Relaxed structures: ZnWO4

Biaxial strain was applied to a sheet of ZnWO4 in its plane. Positive strain is tensile. Only the atoms relaxed in the strained cells.

A sheet of ZnWO4, relaxed in PBEsol (Quantum ESPRESSO):
12
Lattice="4.795 -0.0176 0 -0.4903 4.7468 0 0 0 17.4471" pbc="T T F"
O 3.361 2.617 6.507
O 0.699 4.485 6.507
Zn 2.275 1.178 7.24
W -0.368 3.56 7.599
O 3.719 0.172 8.154
O 0.831 2.183 8.154
O 3.474 2.546 9.293
O 0.586 4.557 9.293
W -0.123 1.187 9.849
Zn 2.03 3.551 10.207
O 3.606 0.244 10.94
O 0.944 2.112 10.94

A sheet of ZnWO4, -1% biaxial strain in its plane, relaxed in PBEsol (Quantum ESPRESSO):
12
Lattice="4.7467 -0.0168 0 -0.4847 4.6996 0 0 0 17.4471" pbc="T T F"
O 3.324 2.594 6.479
O 0.696 4.438 6.479
Zn 2.252 1.167 7.217
W -0.364 3.525 7.585
O 3.674 0.174 8.157
O 0.83 2.159 8.157
O 3.432 2.523 9.29
O 0.588 4.509 9.29
W -0.121 1.175 9.862
Zn 2.01 3.516 10.231
O 3.566 0.245 10.968
O 0.938 2.088 10.968

A sheet of ZnWO4, +1% biaxial strain in its plane, relaxed in PBEsol (Quantum ESPRESSO):
12
Lattice="4.8426 -0.0171 0 -0.4945 4.7945 0 0 0 17.4471" pbc="T T F"
O 3.394 2.647 6.536
O 0.707 4.528 6.536
Zn 2.298 1.19 7.26
W -0.371 3.596 7.612
O 3.765 0.176 8.148
O 0.831 2.204 8.148
O 3.517 2.573 9.299
O 0.583 4.602 9.299
W -0.124 1.199 9.835
Zn 2.05 3.587 10.187
O 3.641 0.25 10.911
O 0.954 2.13 10.911

A sheet of ZnWO4, +2% biaxial strain in its plane, relaxed in PBEsol (Quantum ESPRESSO):
12
Lattice="4.8906 -0.0173 0 -0.4994 4.842 0 0 0 17.4471" pbc="T T F"
O 3.429 2.674 6.563
O 0.712 4.571 6.563
Zn 2.32 1.202 7.282
W -0.375 3.631 7.625
O 3.81 0.177 8.143
O 0.831 2.227 8.143
O 3.56 2.598 9.304
O 0.581 4.648 9.304
W -0.125 1.21 9.822
Zn 2.071 3.623 10.165
O 3.679 0.253 10.884
O 0.962 2.15 10.884
